CaOsCoC2 (I-4m2)

CaOsCoC2 was built from CaFeCoC2 (I-4m2) by replacing Fe by Os.

How was it computed?
Structure relaxed by r2SCAN in our DFT code. Also run on that structure: RPA@r2SCAN (VASP). Relaxed separately: the hybrid HSE06 (our DFT code) and PBEsol (our DFT code).

Computing times, on virtual CPUs of a shared AMD EPYC server
Method | k-points | One run
r2SCAN (our DFT code) | 11×11×11 | 49 s on 1 CPU
r2SCAN (GPAW) | 11×11×11 | not given
PBEsol (our DFT code) | 11×11×11 | 33 s on 1 CPU
r2SCAN+rVV10 (VASP) | 11×11×11 | not given
MS-PBEl (VASP) | 11×11×11 | not given
HSE06 (our DFT code) | 9×9×9 | 1.7 min on 4 CPUs
HISS (our DFT code) | 9×9×9 | 84 s on 4 CPUs
RPA@r2SCAN (VASP) | n/a | not given
One run is the wall time to compute the 5-atom cell from scratch, at fixed geometry with those k-points, plus any analysis of its bands, orbitals and charges, which differs between methods. The RPA's time for a cell covers about twenty starts of its program, on the primitive cell and several k-meshes, which count as one run.

The properties listed below are for a state with no moment on Co. The formation energy's elemental references include diamond-cubic C. The RPA's numerical error is about 5 meV per atom in a crystal with a clear gap and 15 in one without, or at times three times that, so it doesn't resolve smaller differences. Its formation energies count from magnetic elements whose own energies can be 0.1 to 0.2 eV per atom off. HSE06 tends to make a metal's bands too wide and its moments too large, so a GGA is often nearer to measurement. The density of states is a broadened average over interpolated bands, and can be 20% or more from the value at the Fermi level itself.

Where are the atoms?
The crystal is tetragonal (I-4m2). Its primitive cell in fractional coordinates:
a, b, c = 3.563, 3.563, 5.726 Å; α, β, γ = 108.13°, 71.87°, 90°
C 0.3396 0.6604 0.3209
C 0.6604 0.3396 0.6791
Ca 0 0 0
Os 0.25 0.25 0.5
Co 0.75 0.75 0.5

What is known of its stability?
At 0 K, PBEsol finds no imaginary vibration at the zone centre. In r2SCAN it is unstable against its elements.

What does the calculation predict?
Property | r2SCAN | HSE06 | PBEsol | RPA@r2SCAN
Formation energy (eV/atom) | 0.064 | 0.243 | 0.064 | 0.196
Volume per atom (Å³) | 13.05 | 13.02 | 12.79 | n/a
Bulk modulus (GPa) | 131 | 138 | 131 | n/a
Density of states at E_F (states/eV per atom) | 0.43 | 0.24 | 0.44 | n/a
Shear modulus (GPa) | 44 | 48 | 51 | n/a
Highest phonon at Γ (cm⁻¹) | n/a | 638 | 591 | n/a

It has no band gap in r2SCAN. It has none in HSE06 or HISS either.